Relaxed structures: PtSnV2Se8

Sheets with different numbers of (001) layers were taken from layered PtSnV2Se8, stacked as in the bulk. Indices refer to the conventional cell of the ordered crystal (C2/m). On the hexagonal axes of the simpler crystal in which V and Sn aren't told apart, (001) is of the type {0001}. Each sheet stands free in vacuum, and its atoms and in-plane lattice relaxed.

A sheet of PtSnV2Se8 (C2/m), 1 layer, spin-polarized, unstable to distortion according to a learned potential, relaxed in rVV10:
12
Lattice="7.2242 0 0 -3.6121 6.491 0 0 0 16.0545" pbc="T T F"
Se 3.612 2.315 6.483
Se -1.91 5.315 6.514
Se 1.91 5.315 6.514
Se 0 2.143 6.57
Pt 0 0 8.027
Sn 3.612 0 8.027
V -1.806 3.245 8.027
V 1.806 3.245 8.027
Se 1.702 1.176 9.54
Se 5.522 1.176 9.54
Se 3.612 4.348 9.484
Se 0 4.176 9.572

A sheet of PtSnV2Se8 (C2/m), 2 layers, spin-polarized, relaxed in rVV10 (doubtful: the cells may differ in a second way, such as a distortion that only some of them made, so their differences needn't come from the stated change):
24
Lattice="7.3326 0 0 -3.6663 6.3336 0 0 0 21.7333" pbc="T T F"
Se 0 2.247 6.204
Se 3.666 2.23 6.416
Se -1.984 5.194 6.487
Se 1.984 5.194 6.487
Sn 3.666 0.021 7.894
Pt 0 0.179 7.893
V -1.632 3.002 7.899
V 1.632 3.002 7.899
Se 3.666 4.254 9.176
Se 1.773 1.177 9.525
Se 5.559 1.177 9.525
Se 0 4.057 9.487
Se 3.666 2.276 12.247
Se -1.893 5.156 12.209
Se 1.893 5.156 12.209
Se 0 2.079 12.557
V 2.035 3.331 13.834
V 5.298 3.331 13.834
Pt 3.666 6.154 13.84
Sn 0 6.312 13.84
Se 1.682 1.139 15.246
Se 5.65 1.139 15.246
Se 0 4.103 15.317
Se 3.666 4.086 15.529
